Computed properties of Nb5SbO6 (I4/mmm)

Nb5SbO6 was modelled from NbO (Pm-3m) by replacing 16.7% of the Nb by Sb in an ordered pattern.

How was it computed?
PBEsol: plane-wave DFT, gave the structure
MACE-MPA-0: machine-learned potential, relaxed for itself

Computing times, on virtual CPUs of a shared Intel Xeon (Granite Rapids) server
Method | k-points | One run
PBEsol | 7×7×7 | 77 s on 1 CPU
r2SCAN+rVV10 | 7×7×7 | 44 s on 1 CPU
MACE-MPA-0 | n/a | under 1 s on 1 CPU
One run is the wall time to compute the 12-atom cell from scratch, at fixed geometry with those k-points, plus any analysis of its bands, orbitals and charges, which differs between methods.

A machine-learned potential finds that this structure, once disturbed, distorts and gains at least 13 meV per atom. The density of states is a broadened average over interpolated bands, and can be 20% or more from the value at the Fermi level itself.

Where are the atoms?
The crystal is tetragonal, I4/mmm (No. 139), with a = 6.174 Å, c = 8.183 Å. Its sites are O 4d (0, 1/2, 1/4), 8h (0.270, 0.270, 0); Sb 2a (0, 0, 0); Nb 2b (0, 0, 1/2), 8f (1/4, 1/4, 1/4).

What does the calculation predict?
Property | Method and value
Formation energy (eV/atom) | PBEsol gives −1.814, MACE-MPA-0 gives −1.804
Volume per atom (Å³) | PBEsol gives 12.99, MACE-MPA-0 gives 13.53
Bulk modulus (GPa) | PBEsol gives 207, MACE-MPA-0 gives 175
Density of states within 0.4 eV of E_F (states/eV per atom) | PBEsol gives 0.37
Shear modulus (GPa) | PBEsol gives 104, MACE-MPA-0 gives 57

It has no band gap in PBEsol, and the states at the Fermi level are mainly Nb d.

What is known of its stability?
At 0 K, PBEsol finds it unstable, with imaginary vibration at the zone centre (down to 96i cm⁻¹).